Monoclinic BaSr2Ca2Te5 from first principles

BaSr2Ca2Te5 was built from BaCa4Te5 (C2/m) by replacing 50% of the Ca by Sr in an ordered pattern.

Method
Our DFT code relaxed the cell in PBEsol, with our DFT code's soft PAW datasets, plane waves to 420 eV, Gaussian smearing of 0.02 eV. That geometry also served for the hybrid HSE06 (VASP). A copy was also relaxed with the machine-learned potential MACE-MPA-0.

Computing times, on virtual CPUs of a shared AMD EPYC server
Method | k-points | One run
PBEsol (our DFT code) | 6×6×6 | 2 min on 1 CPU
r2SCAN (our DFT code) | 6×6×6 | 64 s on 2 CPUs
B1WC (VASP) | 3×3×3 | not given
HSE06 (VASP) | 3×3×3 | not given
MACE-MPA-0 | n/a | under 1 s on 1 CPU
One run is the wall time to compute the 10-atom cell from scratch, at fixed geometry with those k-points, plus any analysis of its bands, orbitals and charges, which differs between methods.

Spin-orbit coupling is left out of the properties listed below, though the crystal holds Te.

Structure
The crystal is monoclinic (C2/m). Its primitive cell in fractional coordinates:
a, b, c = 4.638, 8.02, 10.354 Å; α, β, γ = 75.17°, 102.94°, 106.81°
Sr 0.7954 0.3846 0.2063
Sr 0.2046 0.6154 0.7937
Ca 0.5966 0.7908 0.4024
Ca 0.4034 0.2092 0.5976
Te 0 0.5 0.5
Te 0.7996 0.9172 0.6819
Te 0.2004 0.0828 0.3181
Te 0.6025 0.3165 0.8884
Te 0.3975 0.6835 0.1116
Ba 0 0 0

Stability
At 0 K, PBEsol finds no imaginary vibration at the zone centre. Its PBEsol energy of mixing from BaCa4Te5 and BaSr4Te5 in the C2/m structure is +7 meV/atom.

Properties
Property | Method and value
Band gap (eV) | PBEsol gives 1.39, HSE06 gives 2.19
Formation energy (eV/atom) | PBEsol gives −1.700, MACE-MPA-0 gives −1.721
Volume per atom (Å³) | PBEsol gives 35.17, MACE-MPA-0 gives 37.12
Mean static permittivity | PBEsol gives 12.5
Bulk modulus (GPa) | MACE-MPA-0 gives 34
Harmonic-mean hole mass (m_e) | PBEsol gives 0.33

In PBEsol the gap is indirect; the valence edge is mainly Te p; the conduction edge is mainly Sr d, Ba d and Ca d. MN12-L in the program VASP has no result, as it failed a test of convergence.